Magnetic moments of Ta4Co7P6 (Im-3m)

The starting structure is that of Zr4Co7Ge6 (Im-3m), with Zr replaced by Ta, and Ge replaced by P.

VASP relaxed the atoms and the lattice in PBE, with PBE PAW potentials (P, Co, Ta_pv), a 520 eV cutoff, Gaussian smearing of 0.1 eV and 5×5×5 k-points along the computed cell's own vectors. The spins are collinear and spin–orbit coupling is left out, so no moment has an orbital part. An atom's moment is the part within a sphere round it, so the atoms' moments needn't add up to the cell's. In a test, such moments on V to Ni lay typically 0.2 to 0.4 μB from measured ordered moments. In a test, a search of spin orders like the one below ended with antiparallel spins for three in four known antiferromagnets, and with parallel ones for seven in eight ferromagnets.

Computing times, on virtual CPUs of a shared server
Method | k-points | Work | Runs | Total CPU time
PBE (VASP) | 5×5×5 | 1 cell of 17 atoms, relaxed | 4 | 51 min
A total includes any relaxation, mostly from another method's geometry, and further runs for band edges, spin states, other properties or references, whose cells and meshes can differ.

A machine-learned potential finds that the relaxed structure, once disturbed, distorts and gains about 43 meV per atom or more. The PBE formation energy is against the pure elements, each relaxed by the same method, and has no fitted corrections. In a test on known compounds, such values lay typically 0.05 eV per atom from measured enthalpies, and over 0.18 in one case of ten. It doesn't show whether the crystal is stable against other compounds.

Net spin moment of the 17-atom cell: PBE gives 3.76 μB
Formation energy: PBE gives −0.537 eV/atom
Volume: PBE gives 12.35 Å³ per atom

In PBE the state given has parallel spins, and no gap or one of under 0.1 eV. Its spins started with sizes of 2.5 μB on Co. The crystal was first relaxed from a start with parallel spins, and two other patterns of signs were then tried at that geometry. The first state is the one given. The nearest other had antiparallel spins that cancel, and lay 22 meV per atom of Co above it. An order that wasn't tried may lie lower. The relaxation kept the symmetry of the atoms and their starting spins. Any distortions of under 0.02 Å were then averaged out.

The crystal is cubic (Im-3m). Its 17-atom cell in fractional coordinates:
a, b, c = 6.484, 6.484, 6.484 Å; α, β, γ = 109.47°, 109.47°, 109.47°
P 0.3174 0 0.3174
P 0.6826 0.6826 0
P 0.6826 0 0.6826
P 0 0.6826 0.6826
P 0.3174 0.3174 0
P 0 0.3174 0.3174
Co 0 0 0
Co 0.75 0.25 0.5
Co 0.5 0.25 0.75
Co 0.5 0.75 0.25
Co 0.25 0.5 0.75
Co 0.75 0.5 0.25
Co 0.25 0.75 0.5
Ta 0 0.5 0
Ta 0.5 0 0
Ta 0.5 0.5 0.5
Ta 0 0 0.5

Spin moments in μB, in the same order of atoms:
PBE: −0.01 −0.01 −0.01 −0.01 −0.01 −0.01 0.64 0.42 0.42 0.42 0.42 0.42 0.42 0.14 0.14 0.14 0.14